Cs2PtS2 (Immm)

Cs2PtS2 was derived from K2PtS2 (Immm) by replacing K by Cs.

How was it computed?
PBEsol: plane-wave DFT (VASP), gave the structure
HSE06@PBE: hybrid DFT (GPAW), at the PBEsol geometry

Computing times, on virtual CPUs of a shared Intel Xeon server
Method | k-points | One run
PBEsol (VASP) | 8×8×8 | not given
mBJ (VASP) | 8×8×8 | not given
HSE06@PBE (GPAW) | 4×4×4 | 3.2 min on 2 CPUs
One run is the wall time to compute the 5-atom cell from scratch, at fixed geometry with those k-points, plus any analysis of its bands, orbitals and charges, which differs between methods.

Spin-orbit coupling is left out of the properties listed below, though the crystal holds Pt. The formation energy's elemental references include the S8 molecule. For the thermal conductivity, force constants were fitted to randomly displaced supercells, with k-meshes of their own, for the phonons' Boltzmann equation with three-phonon, four-phonon and isotope scattering. The crystal is perfect, ordered and at its 0 K volume, and conduction by electrons is left out. With PBEsol, half of 51 measured crystals came within a fifth and nine in ten within a factor of 1.7, not counting the softest and most anharmonic, for which no value is given. A learned potential lacks long-range dipole forces, and is typically 10 to 25% from DFT.

What does the calculation predict?
Method | Band gap (eV) | Formation energy (eV/atom) | Volume per atom (Å³) | Mean lattice thermal conductivity at 300 K (W/(m K))
PBEsol | 1.13 | −0.968 | 27.96 | 3.59
HSE06@PBE | 2.31 | n/a | n/a | n/a

In PBEsol the gap is indirect; the valence edge is mainly Pt d and S p. The machine-learned potential PET-OMAD-S disagrees on the mean lattice thermal conductivity at 300 K, giving 2.60 W/(m K).

What is known of its stability?
At 0 K, PBEsol finds no imaginary vibration at the zone centre.

Where are the atoms?
The crystal is orthorhombic (Immm). Its primitive cell in JSON:
{"lattice_angstrom": [[-1.8421, 3.6814, 5.1538], [1.8421, -3.6814, 5.1538], [1.8421, 3.6814, -5.1538]], "species": ["S", "S", "Cs", "Cs", "Pt"], "fractional": [[0.7979, 0.5, 0.2979], [0.2021, 0.5, 0.7021], [0.691, 0.191, 0.5], [0.309, 0.809, 0.5], [0.0, 0.0, 0.0]]}